Magnetic moments of LaNi12Zn (Fm-3c)

The starting structure is that of LaZn13 (Fm-3c), with the Zn on one of its sites replaced by Ni.

VASP relaxed the atoms and the lattice in PBE, with PBE PAW potentials (Ni_pv, Zn, La), a 520 eV cutoff, Gaussian smearing of 0.1 eV and 4×4×4 k-points along the computed cell's own vectors. The spins are collinear and spin–orbit coupling is left out, so no moment has an orbital part. An atom's moment is the part within a sphere round it, so the atoms' moments needn't add up to the cell's.

Computing times, on virtual CPUs of a shared Intel Xeon server
Method | k-points | Work | Runs | Total CPU time
PBE (VASP) | 4×4×4 | 1 cell of 28 atoms, relaxed | 2 | 7.4 h
A total includes any relaxation, mostly from another method's geometry, and further runs for band edges, spin states, other properties or references, whose cells and meshes can differ.

The PBE formation energy is against the pure elements, each relaxed by the same method, and has no fitted corrections. In a test on known compounds, such values lay typically 0.05 eV per atom from measured enthalpies, and over 0.18 in one case of ten. It doesn't show whether the crystal is stable against other compounds.

Property | Method and value
Net spin moment of the 28-atom cell | PBE gives 8.80 μB
Formation energy | PBE gives −0.102 eV/atom
Volume | PBE gives 12.81 Å³ per atom

In PBE the state given has parallel spins, and no gap or one of under 0.1 eV. Its spins started with sizes of 1.5 μB on Ni. The crystal was relaxed from a start with parallel spins. No other order was tried, so the true one is left open. The relaxation kept the symmetry of the atoms and their starting spins. Any distortions of under 0.02 Å were then averaged out.

The crystal is cubic, Fm-3c (No. 226), with a = 11.279 Å. These and the sites are of the conventional cell, and the computed one has 28 atoms.

Element | Site | Position | Spin moment in PBE (μB)
Ni | 96i | 0, 0.1811, 0.1170 | 0.40
Zn | 8b | 0, 0, 0 | −0.02
La | 8a | 1/4, 1/4, 1/4 | −0.06